Orthorhombic Na2MgFeF7 from first principles

The starting structure is Materials Project mp-1210436.

Method
VASP relaxed the atoms and the lattice in PBE+U, with PBE PAW potentials (F, Na_pv, Mg, Fe_pv), a 520 eV cutoff, Gaussian smearing of 0.05 eV, U = 5.3 eV on Fe d and 4×4×4 k-points along the computed cell's own vectors. r2SCAN was run once at that geometry, with no U, from the same starting spins. The spins are collinear and spin–orbit coupling is left out, so no moment has an orbital part. An atom's moment is the part within a sphere round it, so the atoms' moments needn't add up to the cell's. In a test, such moments on V to Ni lay typically 0.2 to 0.4 μB from measured ordered moments. In a test, a search of spin orders like the one below ended with antiparallel spins for three in four known antiferromagnets, and with parallel ones for seven in eight ferromagnets.

Computing times, on virtual CPUs of a shared server
Method | k-points | Work | Runs | Total CPU time
PBE+U (VASP) | 4×4×4 | 1 cell of 22 atoms, relaxed | 3 | 84 min
r2SCAN (VASP) | 4×4×4 | 1 cell of 22 atoms, fixed geometry | 1 | 92 min
A total includes any relaxation, mostly from another method's geometry, and further runs for band edges, spin states, other properties or references, whose cells and meshes can differ.

The PBE+U formation energy is against the pure elements, each relaxed by the same method but with no U on Fe. It includes the fitted corrections of Wang et al. (2021) that the Materials Project uses: −0.462 eV for each F and −2.256 eV for each Fe. In a test on known compounds, such values lay typically 0.05 eV per atom from measured enthalpies, and over 0.18 in one case of ten. It doesn't show whether the crystal is stable against other compounds.

Structure
The crystal is orthorhombic (Imma). Its 22-atom cell in extended XYZ format, in Å:
22
Lattice="-3.6393 5.2025 3.7821 3.6393 -5.2025 3.7821 3.6393 5.2025 -3.7821" pbc="T T T"
F 0 0.96 5.52
F 3.639 -0.96 1.738
F 1.444 1.209 3.276
F -1.444 3.994 3.276
F 1.444 3.994 3.276
F 2.195 6.411 -0.506
F 1.444 -1.209 4.288
F 2.195 1.209 0.506
F 5.083 1.209 0.506
F 2.195 3.994 0.506
F 3.639 2.601 2.582
F 3.639 4.242 -1.738
F 0 6.163 2.045
F 0 2.601 1.2
Na 0 0 0
Na 0 5.203 0
Na 1.82 -2.601 1.891
Na 1.82 2.601 -1.891
Mg -1.82 2.601 1.891
Mg 1.82 2.601 1.891
Fe 0 0 3.782
Fe 3.639 0 0

Spin moments in μB, in the same order of atoms:
PBE+U: 0.08 0.08 0.08 0.08 0.08 0.08 0.08 0.08 0.08 0.08 0.00 0.08 0.08 0.00 0.00 0.00 0.00 0.00 0.00 0.00 4.44 4.44
r2SCAN: 0.10 0.10 0.10 0.10 0.10 0.10 0.10 0.10 0.10 0.10 0.00 0.10 0.10 0.00 0.00 0.00 0.00 0.00 0.00 0.00 4.30 4.30

Results
Property | Method and value
Net spin moment of the 22-atom cell | PBE+U gives 10.00 μB, r2SCAN gives 10.00 μB
Formation energy | PBE+U gives −3.151 eV/atom
Volume | PBE+U gives 13.02 Å³ per atom

In PBE+U the state given has parallel spins, and a gap at the computed k-points. Its spins started with sizes of 5 μB on Fe. The crystal was first relaxed from a start with parallel spins, and one other pattern of signs was then tried at that geometry. The first state is the one given. The other had antiparallel spins that cancel, and lay within 1 meV per atom of Fe of it, above or below. So small a difference leaves the true order open. The relaxation kept the symmetry of the atoms and their starting spins. Any distortions of under 0.02 Å were then averaged out.

Experiment
The measured lattice constant a is 7.25 Å (quoted by Cai et al., 2009), while PBE+U gives 7.279 Å. The measured lattice constant c is 7.49 Å (quoted by Cai et al., 2009), while PBE+U gives 7.564 Å. The measured lattice constant b is 10.26 Å (quoted by Cai et al., 2009), while PBE+U gives 10.405 Å.